Crystal record: Pb4SeSTe2 (P4/mmm)

This crystal was derived from Pb2SeTe (P4/mmm; itself made from PbTe by substitution) by replacing 50% of the Se by S in an ordered pattern.

How was it computed?
Our DFT code relaxed the cell in r2SCAN, with our DFT code's soft PAW datasets, plane waves to 500 eV, Gaussian smearing of 0.02 eV. That geometry also served for the hybrid r2SCAN0 (our DFT code). A copy was also relaxed with PBEsol (GPAW).

Computing times, on virtual CPUs of a shared Intel Xeon (Granite Rapids) server
Method | k-points | One run
r2SCAN (our DFT code) | 4×4×4 | 61 s on 1 CPU
r2SCAN (VASP) | 4×4×4 | not given
PBEsol (GPAW) | 4×4×4 | not given
r2SCAN0 (our DFT code) | 3×3×3 | 2.9 min on 2 CPUs
One run is the wall time to compute the 8-atom cell from scratch, at fixed geometry with those k-points, plus any analysis of its bands, orbitals and charges, which differs between methods.

A machine-learned potential finds that this structure, once disturbed, distorts and gains at least 7 meV per atom. Spin-orbit coupling is left out of the properties listed below, though the crystal holds Pb and Te. The formation energy's elemental references include the S8 molecule.

Where are the atoms?
The crystal is tetragonal (P4/mmm). Its primitive cell in POSCAR format:
Pb4SeSTe2
1.0
0 4.4754 -4.4754
0 4.4754 4.4754
6.3354 0 0
S Se Te Pb
1 1 2 4
Direct
0 0.5 0.5
0.5 0 0.5
0 0 0
0.5 0.5 0
0 0 0.5
0.5 0.5 0.5
0 0.5 0
0.5 0 0

What is known of its stability?
The polar vibrations of monochalcogenides of Ge, Sn or Pb are sensitive to the pseudopotential, the basis and, with a narrow gap or none, the k-mesh. Under one functional, two programs can differ on them by tens of cm⁻¹, and even on whether the cell is stable, so a difference between methods needn't come from the functional. At 0 K, LDA in our DFT code finds it unstable, with imaginary vibration at the zone centre (down to 67i cm⁻¹).

What does the calculation predict?
Property | Method and value
Band gap (eV) | r2SCAN gives 0.31, r2SCAN0 gives 0.98, PBEsol gives 0.00
Formation energy (eV/atom) | r2SCAN gives −0.530, PBEsol gives −0.389
Volume per atom (Å³) | r2SCAN gives 31.72, PBEsol gives 30.22
Harmonic-mean electron mass (m_e) | r2SCAN gives 0.181

In r2SCAN the gap is direct; the valence edge is mainly Te p and Pb s; the conduction edge is mainly Pb p. The tight-binding model GFN1-xTB disagrees on the volume per atom, giving 27.67 Å³.